Relaxed structures: Fe3CoNi4

In Fe3CoNi4, every Fe atom was replaced by Mn, Ru or W. Each began in the structure of Fe3CoNi4, and the atoms and the lattice relaxed within its symmetry.

W3CoNi4 (P4/mmm), held on the lattice of Fe3CoNi4, spin-polarized, relaxed in PBEsol (VASP) (doubtful):
{"group": "P4/mmm", "cell": {"a": 2.457, "c": 14.15}, "sites": [["Co", "1b", 0, 0, 0.5], ["Ni", "2h", 0.5, 0.5, 0.1305], ["Ni", "2h", 0.5, 0.5, 0.3909], ["W", "1a", 0, 0, 0], ["W", "2g", 0, 0, 0.261]]}
